Computed properties of AgCuAl4 (Cmmm)

This crystal was built from PtCuAl4 (Cmmm; itself made from Al2Cu by substitution) by replacing Pt by Ag.

The geometry is from PBEsol (GPAW, 600 eV cutoff) under symmetry constraints. Values from the machine-learned potential PET-OMat-S follow a separate relaxation.

Computing times, on virtual CPUs of a shared server
Method | k-points | One run
PBEsol (GPAW) | 8×8×9 | 3.3 min on 2 CPUs
r2SCAN (VASP) | 8×8×9 | not given
PET-OMat-S | n/a | under 1 s on 1 CPU
One run is the wall time to compute the 6-atom cell from scratch, at fixed geometry with those k-points, plus any analysis of its bands, orbitals and charges, which differs between methods.

A machine-learned potential finds that this structure, once disturbed, distorts and gains at least 79 meV per atom. The density of states is a broadened average over interpolated bands, and can be 20% or more from the value at the Fermi level itself.

Method | Formation energy (eV/atom) | Volume per atom (Å³) | Bulk modulus (GPa) | Density of states at E_F (states/eV per atom)
PBEsol | 0.078 | 17.40 | n/a | 0.30
PET-OMat-S | 0.078 | 17.94 | 78 | n/a

It has no band gap in PBEsol. The force field EAM has no result, as it relaxes the crystal to another structure.

At 0 K, PET-OMat-S finds it unstable, with imaginary vibration in a supercell of 48 atoms (down to 71i cm⁻¹). In PBEsol it is unstable against its elements.

The crystal is orthorhombic (Cmmm). Its primitive cell in fractional coordinates:
a, b, c = 5.159, 5.159, 4.119 Å; α, β, γ = 90°, 90°, 107.82°
Al 0.2721 0.2721 0.5
Al 0 0.5 0
Al 0.7279 0.7279 0.5
Al 0.5 0 0
Cu 0.5 0.5 0
Ag 0 0 0